Crystal record: MnPtNiGe (F-43m)

MnPtNiGe was modelled from MnRhNiSn (F-43m; itself made from Ni2MnSn by substitution) by replacing Sn by Ge, then replacing Rh by Co, then replacing Co by Pt.

PBEsol: plane-wave DFT (VASP), gave the structure
MACE-MPA-0: machine-learned potential, relaxed for itself

Computing times, on virtual CPUs of a shared server
Method | k-points | One run
PBEsol (VASP) | 11×11×11 | 1.8 min on 1 CPU
MACE-MPA-0 | n/a | under 1 s on 1 CPU
One run is the wall time to compute the 4-atom cell from scratch, at fixed geometry with those k-points, plus any analysis of its bands, orbitals and charges, which differs between methods.

A machine-learned potential finds that this structure, once disturbed, distorts and gains at least 41 meV per atom. The density of states is a broadened average over interpolated bands, and can be 20% or more from the value at the Fermi level itself. The formation energy's elemental references include antiferromagnetic fcc Mn. The Fermi velocity is from interpolated bands, which at times puts it 10 to 20% too low. Bulk MnPtNiGe was computed with parallel spins. At its relaxed geometry under PBEsol, the lower of two antiparallel starts ends about 50 meV per magnetic atom higher, and no other order was tried.

Property | PBEsol | MACE-MPA-0
Formation energy (eV/atom) | −0.228 | −0.247
Spin moment per atom (μB) | 0.99 | n/a
Volume per atom (Å³) | 13.30 | 14.03
Density of states at E_F (states/eV per atom) | 0.61 | n/a
Highest phonon at Γ (cm⁻¹) | 220 | 201
Mean Fermi velocity (10⁵ m/s) | 4.6 | n/a

It has no band gap in PBEsol, and the states at the Fermi level are mainly Ni d and Mn d.

At 0 K, PBEsol finds no imaginary vibration at the zone centre, though MACE-MPA-0 finds it unstable against strain.

data_MnPtNiGe
_symmetry_space_group_name_H-M 'F-43m'
_symmetry_Int_Tables_number 216
_cell_length_a 5.971
_cell_length_b 5.971
_cell_length_c 5.971
_cell_angle_alpha 90
_cell_angle_beta 90
_cell_angle_gamma 90
loop_
_atom_site_label
_atom_site_fract_x
_atom_site_fract_y
_atom_site_fract_z
Mn1 0 0 0
Ni1 0.25 0.25 0.75
Pt1 0.25 0.25 0.25
Ge1 0 0 0.5